Relaxed structures: CsCd4As3

In CsCd4As3, one Cs atom in 4 was replaced by Rb, Sr or Ba. All runs used one cell of 32 atoms, in which the atoms and the lattice relaxed.

CsCd4As3 (P4/mmm), relaxed in r2SCAN (VASP):
{"group": "P4/mmm", "cell": {"a": 4.54, "c": 10.949}, "sites": [["As", "1a", 0, 0, 0], ["As", "2h", 0.5, 0.5, 0.2975], ["Cd", "4i", 0, 0.5, 0.1619], ["Cs", "1b", 0, 0, 0.5]]}

Rb substituting for Cs in CsCd4As3 (P4/mmm), 1 in 4, relaxed in r2SCAN (VASP):
{"group": "I4/mmm", "cell": {"a": 9.069, "c": 21.791}, "sites": [["As", "4d", 0, 0.5, 0.25], ["As", "4e", 0, 0, 0.2515], ["As", "16m", 0.2484, 0.2484, 0.1002], ["Cd", "16n", 0, 0.2493, 0.1696], ["Cd", "16n", 0, 0.251, 0.3324], ["Cs", "2b", 0, 0, 0.5], ["Cs", "4c", 0, 0.5, 0], ["Rb", "2a", 0, 0, 0]]}

Rb substituting for Cs in CsCd4As3 (P4/mmm), 1 in 4, relaxed in LDA (VASP):
{"group": "I4/mmm", "cell": {"a": 8.851, "c": 20.905}, "sites": [["As", "4d", 0, 0.5, 0.25], ["As", "4e", 0, 0, 0.2517], ["As", "16m", 0.2483, 0.2483, 0.0944], ["Cd", "16n", 0, 0.2491, 0.1676], ["Cd", "16n", 0, 0.2512, 0.3344], ["Cs", "2b", 0, 0, 0.5], ["Cs", "4c", 0, 0.5, 0], ["Rb", "2a", 0, 0, 0]]}

Sr substituting for Cs in CsCd4As3 (P4/mmm), 1 in 4, relaxed in r2SCAN (VASP):
{"group": "I4/mmm", "cell": {"a": 9.078, "c": 21.125}, "sites": [["As", "4d", 0, 0.5, 0.25], ["As", "4e", 0, 0, 0.2618], ["As", "16m", 0.2381, 0.2381, 0.0958], ["Cd", "16n", 0, 0.2451, 0.1751], ["Cd", "16n", 0, 0.2574, 0.3397], ["Cs", "2b", 0, 0, 0.5], ["Cs", "4c", 0, 0.5, 0], ["Sr", "2a", 0, 0, 0]]}

Sr substituting for Cs in CsCd4As3 (P4/mmm), 1 in 4, relaxed in LDA (VASP):
{"group": "I4/mmm", "cell": {"a": 8.866, "c": 20.346}, "sites": [["As", "4d", 0, 0.5, 0.25], ["As", "4e", 0, 0, 0.2624], ["As", "16m", 0.2384, 0.2384, 0.0904], ["Cd", "16n", 0, 0.2444, 0.173], ["Cd", "16n", 0, 0.2582, 0.3411], ["Cs", "2b", 0, 0, 0.5], ["Cs", "4c", 0, 0.5, 0], ["Sr", "2a", 0, 0, 0]]}

Ba substituting for Cs in CsCd4As3 (P4/mmm), 1 in 4, relaxed in r2SCAN (VASP):
{"group": "I4/mmm", "cell": {"a": 9.116, "c": 21.137}, "sites": [["As", "4d", 0, 0.5, 0.25], ["As", "4e", 0, 0, 0.2597], ["As", "16m", 0.2407, 0.2407, 0.097], ["Ba", "2a", 0, 0, 0], ["Cd", "16n", 0, 0.246, 0.1744], ["Cd", "16n", 0, 0.2561, 0.3374], ["Cs", "2b", 0, 0, 0.5], ["Cs", "4c", 0, 0.5, 0]]}

Ba substituting for Cs in CsCd4As3 (P4/mmm), 1 in 4, relaxed in LDA (VASP):
{"group": "I4/mmm", "cell": {"a": 8.891, "c": 20.381}, "sites": [["As", "4d", 0, 0.5, 0.25], ["As", "4e", 0, 0, 0.2598], ["As", "16m", 0.2412, 0.2412, 0.0913], ["Ba", "2a", 0, 0, 0], ["Cd", "16n", 0, 0.2455, 0.1718], ["Cd", "16n", 0, 0.2565, 0.339], ["Cs", "2b", 0, 0, 0.5], ["Cs", "4c", 0, 0.5, 0]]}
